Relaxed structures: Al2BP3

In Al2BP3, one Al atom in 24 (site 1 of 4) was replaced by Si, Cd or Sn. All runs used one cell of 72 atoms, in which the atoms and the lattice relaxed.

Al2BP3 (Cm), relaxed in r2SCAN+SOC:
{"group": "Cm", "cell": {"a": 18.906, "b": 3.621, "c": 6.411, "beta": 108.34}, "sites": [["Al", "2a", 0.0003, 0.5, 0.5137], ["Al", "2a", 0.1684, 0.5, 0.3354], ["Al", "2a", 0.3314, 0.5, 0.1665], ["Al", "2a", 0.4991, 0.5, 0.981], ["B", "2a", 0.1714, 0, 0.826], ["B", "2a", 0.3277, 0, 0.6692], ["P", "2a", 0.0379, 0.5, 0.207], ["P", "2a", 0.0599, 0, 0.7182], ["P", "2a", 0.202, 0.5, 0.0052], ["P", "2a", 0.2159, 0, 0.5756], ["P", "2a", 0.3677, 0.5, 0.8403], ["P", "2a", 0.3683, 0, 0.412]]}

Si substituting for Al (site 1 of 4) in Al2BP3 (Cm), 1 in 24, relaxed in r2SCAN:
72
Lattice="0 -10.8559 0 -9.5856 -5.4279 0.135 4.4301 0 -12.0046" pbc="T T T"
B -1.883 -10.856 -11.837
B -1.908 -7.278 -11.846
B -1.908 -3.578 -11.846
P -2.851 -12.653 -11.276
P -2.851 -9.059 -11.276
P -2.912 -5.428 -11.285
P 3.447 -9.085 -11.235
P 3.392 -5.428 -11.195
P 3.447 -1.771 -11.235
P -0.028 -10.856 -11.078
P -0.047 -7.235 -11.085
P -0.047 -3.621 -11.085
B 0.067 -10.856 -9.052
B 0.068 -7.24 -9.064
B 0.068 -3.616 -9.064
Al -3.038 -12.66 -8.887
Al -3.038 -9.052 -8.887
Al -3.061 -5.428 -8.878
Al -6.284 -14.492 -8.784
Al -6.288 -10.856 -8.769
Al -6.284 -7.219 -8.784
P 1.953 -10.856 -8.398
P 1.962 -7.249 -8.423
P -0.781 -5.428 -8.367
P 1.962 -3.606 -8.423
P -0.772 -12.664 -8.341
P -0.772 -9.048 -8.341
P -4.121 -14.469 -7.845
P -4.112 -10.856 -7.832
P -4.121 -7.243 -7.845
Al -7.315 -12.675 -5.979
Al -1.016 -12.666 -5.964
Al -7.315 -9.036 -5.979
Al -1.016 -9.046 -5.964
Al -7.313 -5.428 -5.965
Al -1.027 -5.428 -5.98
B -4.091 -10.856 -5.807
B -4.1 -7.237 -5.826
B -4.1 -3.619 -5.826
P -5.065 -12.664 -5.271
P -5.065 -9.047 -5.271
P -5.063 -5.428 -5.273
P 1.19 -9.054 -5.195
P 1.191 -5.428 -5.237
P 1.19 -1.802 -5.195
P -2.222 -10.856 -5.052
P -2.244 -7.236 -5.084
P -2.244 -3.619 -5.084
B -2.142 -7.235 -3.06
B -2.142 -3.621 -3.06
B -2.132 -10.856 -3.01
Al -5.25 -12.654 -2.891
Al -5.25 -9.058 -2.891
Al -5.254 -5.428 -2.889
Al 1.081 -5.428 -2.947
Al -8.49 -14.453 -2.775
Al -8.49 -7.259 -2.775
P -0.259 -7.23 -2.406
P -0.259 -3.626 -2.406
P -2.982 -12.666 -2.335
P -0.225 -10.856 -2.319
P -2.982 -9.046 -2.335
P -2.986 -5.428 -2.343
P -6.327 -14.466 -1.849
P -6.34 -10.856 -1.849
P -6.327 -7.246 -1.849
Al -3.247 -12.66 0.027
Al -9.52 -12.645 0.015
Al -9.52 -9.067 0.015
Al -3.247 -9.052 0.027
Si -9.547 -5.428 0.048
Al -3.247 -5.428 0.03

Si substituting for Al (site 1 of 4) in Al2BP3 (Cm), 1 in 24, relaxed in PBEsol:
72
Lattice="0 -10.7841 0 -9.5675 -5.392 0.1429 4.432 0 -11.9752" pbc="T T T"
B -1.867 -10.784 -11.791
B -1.896 -7.219 -11.798
B -1.896 -3.565 -11.798
P -2.827 -12.568 -11.25
P -2.827 -9 -11.25
P -2.885 -5.392 -11.259
P 3.461 -9.019 -11.2
P 3.398 -5.392 -11.154
P 3.461 -1.765 -11.2
P -0.023 -10.784 -11.042
P -0.047 -7.184 -11.047
P -0.047 -3.6 -11.047
B 0.061 -10.784 -9.033
B 0.063 -7.192 -9.042
B 0.063 -3.592 -9.042
Al -3.031 -12.575 -8.863
Al -3.031 -8.993 -8.863
Al -3.054 -5.392 -8.852
Al -6.259 -14.398 -8.744
Al -6.262 -10.784 -8.719
Al -6.259 -7.17 -8.744
P 1.936 -10.784 -8.391
P 1.946 -7.203 -8.42
P -0.767 -5.392 -8.353
P 1.946 -3.581 -8.42
P -0.759 -12.581 -8.328
P -0.759 -8.987 -8.328
P -4.105 -14.372 -7.797
P -4.094 -10.784 -7.779
P -4.105 -7.196 -7.797
Al -7.287 -12.595 -5.974
Al -1.005 -12.582 -5.95
Al -7.287 -8.973 -5.974
Al -1.005 -8.987 -5.95
Al -7.285 -5.392 -5.957
Al -1.017 -5.392 -5.966
B -4.074 -10.784 -5.771
B -4.086 -7.19 -5.795
B -4.086 -3.594 -5.795
P -5.039 -12.582 -5.26
P -5.039 -8.987 -5.26
P -5.037 -5.392 -5.265
P 1.2 -8.995 -5.174
P 1.203 -5.392 -5.224
P 1.2 -1.789 -5.174
P -2.242 -7.189 -5.062
P -2.242 -3.595 -5.062
P -2.217 -10.784 -5.026
B -2.149 -7.188 -3.054
B -2.149 -3.596 -3.054
B -2.131 -10.784 -3.002
Al -5.243 -12.57 -2.881
Al -5.243 -8.998 -2.881
Al -5.248 -5.392 -2.882
Al -8.48 -10.784 -2.791
Al -8.466 -14.356 -2.747
Al -8.466 -7.212 -2.747
P -0.276 -7.181 -2.417
P -0.276 -3.603 -2.417
P -2.968 -12.583 -2.336
P -0.239 -10.784 -2.325
P -2.968 -8.985 -2.336
P -2.974 -5.392 -2.345
P -6.311 -14.372 -1.816
P -6.327 -10.784 -1.817
P -6.311 -7.196 -1.816
Al -9.494 -12.554 0.007
Al -3.235 -12.579 0.028
Al -9.494 -9.014 0.007
Al -3.235 -8.989 0.028
Si -9.523 -5.392 0.044
Al -3.239 -5.392 0.028

Cd substituting for Al (site 1 of 4) in Al2BP3 (Cm), 1 in 24, relaxed in r2SCAN:
72
Lattice="0 -10.7993 0 -9.6636 -5.3997 0.1285 4.4569 0 -12.0779" pbc="T T T"
B -1.914 -10.799 -11.905
B -1.876 -7.177 -11.899
B -1.876 -3.623 -11.899
P -2.876 -12.617 -11.345
P -2.876 -8.981 -11.345
P -2.785 -5.4 -11.303
P 3.438 -5.4 -11.291
P 3.339 -8.929 -11.21
P -0.025 -7.201 -11.151
P -0.025 -3.598 -11.151
P 3.339 -1.871 -11.21
P -0.053 -10.799 -11.149
B 0.072 -10.799 -9.114
B 0.08 -7.199 -9.113
B 0.08 -3.6 -9.113
Al -3.062 -12.604 -8.954
Al -3.062 -8.994 -8.954
Al 3.314 -5.4 -9.001
Al -3.03 -5.4 -8.946
Al -6.351 -14.39 -8.815
Al -6.351 -7.208 -8.815
P -0.785 -12.601 -8.394
P 1.958 -10.799 -8.433
P -0.785 -8.998 -8.394
P 1.958 -7.182 -8.428
P -0.766 -5.4 -8.369
P 1.958 -3.617 -8.428
P -4.156 -14.405 -7.9
P -4.176 -10.799 -7.926
P -4.156 -7.194 -7.9
Al -7.375 -12.584 -6.008
Al -1.018 -12.598 -6.003
Al -7.375 -9.015 -6.008
Al -1.018 -9.001 -6.003
Al -7.378 -5.4 -6.006
Al -1.005 -5.4 -5.988
B -4.15 -10.799 -5.902
B -4.131 -7.198 -5.872
B -4.131 -3.601 -5.872
P -5.113 -12.598 -5.316
P -5.113 -9 -5.316
P -5.11 -5.4 -5.311
P -2.3 -10.799 -5.153
P 1.206 -8.986 -5.246
P 1.202 -5.4 -5.198
P 1.206 -1.814 -5.246
P -2.266 -7.2 -5.112
P -2.266 -3.599 -5.112
B -2.195 -10.799 -3.133
B -2.166 -7.203 -3.075
B -2.166 -3.597 -3.075
Al 1.073 -9.012 -2.956
Al 1.073 -1.788 -2.956
Al -5.306 -12.608 -2.914
Al -5.306 -8.991 -2.914
Al -5.298 -5.4 -2.915
Al -8.586 -10.799 -2.783
P -0.312 -10.799 -2.567
P -3.029 -12.599 -2.369
P -3.029 -9 -2.369
P -0.275 -7.211 -2.4
P -3.021 -5.4 -2.362
P -0.275 -3.589 -2.4
P -6.407 -14.408 -1.859
P -6.398 -10.799 -1.856
P -6.407 -7.191 -1.859
Al -9.589 -12.636 0.019
Al -3.259 -12.598 0.02
Al -9.589 -8.963 0.019
Al -3.259 -9.001 0.02
Cd -9.549 -5.4 -0.043
Al -3.235 -5.4 0.023

Cd substituting for Al (site 1 of 4) in Al2BP3 (Cm), 1 in 24, relaxed in PBEsol:
72
Lattice="0 -10.7225 0 -9.6461 -5.3612 0.1344 4.4567 0 -12.0418" pbc="T T T"
B -1.903 -10.722 -11.854
B -1.864 -7.129 -11.85
B -1.864 -3.593 -11.85
P -2.851 -12.528 -11.315
P -2.851 -8.917 -11.315
P -2.772 -5.361 -11.276
P 3.451 -5.361 -11.256
P 3.353 -8.885 -11.171
P 3.353 -1.838 -11.171
P -0.054 -10.722 -11.106
P -0.024 -7.15 -11.109
P -0.024 -3.572 -11.109
B 0.065 -10.722 -9.088
B 0.073 -7.149 -9.089
B 0.073 -3.574 -9.089
Al 3.319 -5.361 -8.969
Al -3.056 -12.515 -8.926
Al -3.056 -8.93 -8.926
Al -3.023 -5.361 -8.918
Al -6.328 -14.29 -8.767
Al -6.328 -7.155 -8.767
P -0.773 -12.511 -8.375
P 1.938 -10.722 -8.419
P -0.773 -8.934 -8.375
P 1.941 -7.131 -8.42
P -0.752 -5.361 -8.352
P 1.941 -3.591 -8.42
P -4.164 -10.722 -7.878
P -4.141 -14.303 -7.849
P -4.141 -7.142 -7.849
Al -7.346 -12.491 -6.001
Al -1.003 -12.507 -5.982
Al -7.346 -8.954 -6.001
Al -1.003 -8.938 -5.982
Al -7.351 -5.361 -5.994
Al -0.991 -5.361 -5.969
B -4.138 -10.722 -5.872
B -4.117 -7.147 -5.84
B -4.117 -3.575 -5.84
P -5.087 -12.508 -5.306
P -5.087 -8.937 -5.306
P -5.084 -5.361 -5.3
P 1.22 -8.919 -5.22
P 1.214 -5.361 -5.169
P 1.22 -1.803 -5.22
P -2.3 -10.722 -5.129
P -2.264 -7.149 -5.087
P -2.264 -3.574 -5.087
B -2.209 -10.722 -3.124
B -2.175 -7.151 -3.069
B -2.175 -3.571 -3.069
Al -5.303 -12.518 -2.906
Al -5.303 -8.927 -2.906
Al 1.077 -8.946 -2.931
Al -5.295 -5.361 -2.906
Al 1.077 -1.777 -2.931
Al -8.567 -10.722 -2.749
P -0.331 -10.722 -2.58
P -3.02 -12.508 -2.37
P -3.02 -8.936 -2.37
P -0.297 -7.16 -2.404
P -3.012 -5.361 -2.363
P -0.297 -3.562 -2.404
P -6.395 -14.305 -1.826
P -6.386 -10.722 -1.823
P -6.395 -7.14 -1.826
Cd -9.519 -5.361 -0.068
Al -9.564 -12.555 0.013
Al -3.249 -12.506 0.019
Al -9.564 -8.89 0.013
Al -3.249 -8.938 0.019
Al -3.224 -5.361 0.024

Sn substituting for Al (site 1 of 4) in Al2BP3 (Cm), 1 in 24, relaxed in r2SCAN:
72
Lattice="0 -10.8969 0 -9.6173 -5.4485 0.1267 4.4338 0 -12.0401" pbc="T T T"
B -1.9 -10.897 -11.874
B -1.892 -7.287 -11.875
B -1.892 -3.61 -11.875
P -2.863 -12.715 -11.311
P -2.863 -9.079 -11.311
P -2.777 -5.448 -11.258
P 3.341 -8.97 -11.195
P 3.405 -5.448 -11.238
P 3.341 -1.927 -11.195
P -0.043 -10.897 -11.116
P -0.038 -7.261 -11.119
P -0.038 -3.636 -11.119
B 0.063 -10.897 -9.084
B 0.066 -7.267 -9.085
B 0.066 -3.63 -9.085
Al -3.052 -12.709 -8.919
Al -3.052 -9.085 -8.919
Al -3.041 -5.448 -8.867
Al 3.295 -5.448 -8.948
Al -6.326 -14.527 -8.768
Al -6.326 -7.267 -8.768
P -0.78 -12.712 -8.374
P 1.955 -10.897 -8.424
P -0.78 -9.082 -8.374
P 1.955 -7.256 -8.422
P -0.767 -5.448 -8.364
P 1.955 -3.64 -8.422
P -4.136 -14.523 -7.87
P -4.146 -10.897 -7.883
P -4.136 -7.271 -7.87
Al -7.344 -12.703 -5.995
Al -1.028 -12.717 -5.993
Al -7.344 -9.091 -5.995
Al -1.028 -9.077 -5.993
Al -7.34 -5.448 -5.994
Al -1.02 -5.448 -5.978
B -4.126 -10.897 -5.859
B -4.116 -7.264 -5.845
B -4.116 -3.633 -5.845
P -5.087 -12.711 -5.295
P -5.087 -9.082 -5.295
P -5.084 -5.448 -5.294
P 1.195 -9.076 -5.244
P 1.194 -5.448 -5.213
P 1.195 -1.821 -5.244
P -2.264 -10.897 -5.12
P -2.253 -7.264 -5.099
P -2.253 -3.633 -5.099
B -2.173 -10.897 -3.095
B -2.153 -7.264 -3.071
B -2.153 -3.633 -3.071
Al -5.276 -12.708 -2.904
Al -5.276 -9.086 -2.904
Al -5.269 -5.448 -2.904
Al 1.078 -5.448 -2.925
Al -8.517 -14.489 -2.834
Al -8.517 -7.304 -2.834
P -0.247 -10.897 -2.553
P -2.998 -12.711 -2.36
P -2.998 -9.082 -2.36
P -0.264 -7.266 -2.404
P -2.999 -5.448 -2.354
P -0.264 -3.631 -2.404
P -6.357 -14.531 -1.857
P -6.361 -10.897 -1.855
P -6.357 -7.263 -1.857
Sn 0.042 0 -0.112
Al -9.543 -12.681 0.012
Al -3.288 -12.716 0.013
Al -9.543 -9.113 0.012
Al -3.288 -9.078 0.013
Al -3.241 -5.448 0.025

Sn substituting for Al (site 1 of 4) in Al2BP3 (Cm), 1 in 24, relaxed in PBEsol:
72
Lattice="0 -10.8136 0 -9.6052 -5.4068 0.1375 4.4422 0 -12.0103" pbc="T T T"
B -1.882 -10.814 -11.826
B -1.875 -7.225 -11.828
B -1.875 -3.589 -11.828
P -2.838 -12.617 -11.283
P -2.838 -9.01 -11.283
P 3.354 -8.894 -11.155
P -2.757 -5.407 -11.227
P 3.42 -5.407 -11.201
P 3.354 -1.92 -11.155
P -0.037 -10.814 -11.077
P -0.032 -7.203 -11.08
P -0.032 -3.61 -11.08
B 0.062 -10.814 -9.063
B 0.066 -7.213 -9.065
B 0.066 -3.601 -9.065
Al -3.044 -12.61 -8.891
Al -3.044 -9.017 -8.891
Al -6.299 -10.814 -8.775
Al -3.031 -5.407 -8.837
Al -6.301 -14.42 -8.718
Al -6.301 -7.208 -8.718
P -0.765 -12.615 -8.358
P 1.94 -10.814 -8.415
P -0.765 -9.012 -8.358
P 1.943 -7.202 -8.418
P 1.943 -3.611 -8.418
P -0.749 -5.407 -8.348
P -4.118 -14.41 -7.819
P -4.131 -10.814 -7.831
P -4.118 -7.217 -7.819
Al -7.318 -12.605 -5.987
Al -1.015 -12.62 -5.976
Al -7.318 -9.022 -5.987
Al -1.015 -9.008 -5.976
Al -7.314 -5.407 -5.981
Al -1.006 -5.407 -5.961
B -4.111 -10.814 -5.826
B -4.101 -7.21 -5.813
B -4.101 -3.604 -5.813
P -5.063 -12.615 -5.282
P -5.063 -9.012 -5.282
P -5.059 -5.407 -5.283
P 1.207 -9.006 -5.223
P 1.208 -5.407 -5.19
P 1.207 -1.808 -5.223
P -2.261 -10.814 -5.097
P -2.251 -7.208 -5.076
P -2.251 -3.605 -5.076
B -2.175 -10.814 -3.087
B -2.159 -7.208 -3.064
B -2.159 -3.605 -3.064
Al -5.272 -12.611 -2.893
Al -5.272 -9.016 -2.893
Al -5.265 -5.407 -2.895
Al -8.497 -14.375 -2.804
Al -8.521 -10.814 -2.765
Al -8.497 -7.252 -2.804
P -0.258 -10.814 -2.57
P -2.986 -12.614 -2.361
P -2.986 -9.013 -2.361
P -0.283 -7.21 -2.411
P -2.988 -5.407 -2.355
P -0.283 -3.604 -2.411
P -6.344 -14.421 -1.822
P -6.35 -10.814 -1.819
P -6.344 -7.206 -1.822
Sn 0.038 -10.814 -0.13
Al -9.523 -12.582 0.007
Al -3.281 -12.618 0.012
Al -9.523 -9.045 0.007
Al -3.281 -9.009 0.012
Al -3.232 -5.407 0.025

Sn substituting for Al (site 1 of 4) in Al2BP3 (Cm), 1 in 24, relaxed in r2SCAN+SOC:
72
Lattice="0 -10.8983 0 -9.6156 -5.4491 0.1252 4.4311 0 -12.0391" pbc="T T T"
B -1.904 -10.898 -11.873
B -1.894 -7.287 -11.875
B -1.894 -3.612 -11.875
P -2.864 -12.716 -11.311
P -2.864 -9.081 -11.311
P -2.776 -5.449 -11.257
P 3.339 -8.971 -11.195
P 3.401 -5.449 -11.237
P 3.339 -1.927 -11.195
P -0.046 -10.898 -11.116
P -0.04 -7.262 -11.118
P -0.04 -3.637 -11.118
B 0.062 -10.898 -9.084
B 0.064 -7.269 -9.085
B 0.064 -3.629 -9.085
Al -3.053 -12.71 -8.919
Al -3.053 -9.087 -8.919
Al -3.041 -5.449 -8.867
Al 3.293 -5.449 -8.947
Al -6.326 -14.529 -8.769
Al -6.326 -7.267 -8.769
P -0.781 -12.714 -8.374
P 1.953 -10.898 -8.423
P -0.781 -9.083 -8.374
P 1.953 -7.258 -8.422
P -0.767 -5.449 -8.364
P 1.953 -3.64 -8.422
P -4.137 -14.524 -7.87
P -4.146 -10.898 -7.883
P -4.137 -7.272 -7.87
Al -7.343 -12.705 -5.997
Al -1.028 -12.718 -5.993
Al -7.343 -9.092 -5.997
Al -1.028 -9.078 -5.993
Al -7.34 -5.449 -5.995
Al -1.02 -5.449 -5.978
B -4.126 -10.898 -5.859
B -4.117 -7.266 -5.846
B -4.117 -3.633 -5.846
P -5.087 -12.713 -5.295
P -5.087 -9.083 -5.295
P -5.084 -5.449 -5.294
P 1.194 -9.077 -5.243
P 1.193 -5.449 -5.213
P 1.194 -1.821 -5.243
P -2.264 -10.898 -5.12
P -2.254 -7.265 -5.1
P -2.254 -3.633 -5.1
B -2.174 -10.898 -3.095
B -2.154 -7.265 -3.071
B -2.154 -3.634 -3.071
Al -5.276 -12.71 -2.905
Al -5.276 -9.087 -2.905
Al -5.269 -5.449 -2.905
Al 1.077 -5.449 -2.925
Al -8.517 -14.491 -2.835
Al -8.517 -7.305 -2.835
P -0.248 -10.898 -2.552
P -2.998 -12.713 -2.36
P -2.998 -9.084 -2.36
P -0.265 -7.266 -2.404
P -2.999 -5.449 -2.355
P -0.265 -3.632 -2.404
P -6.357 -14.533 -1.858
P -6.36 -10.898 -1.855
P -6.357 -7.264 -1.858
Al -9.541 -12.681 0.011
Al -3.287 -12.717 0.013
Al -9.541 -9.115 0.011
Al -3.287 -9.08 0.013
Sn -9.572 -5.449 0.013
Al -3.241 -5.449 0.024
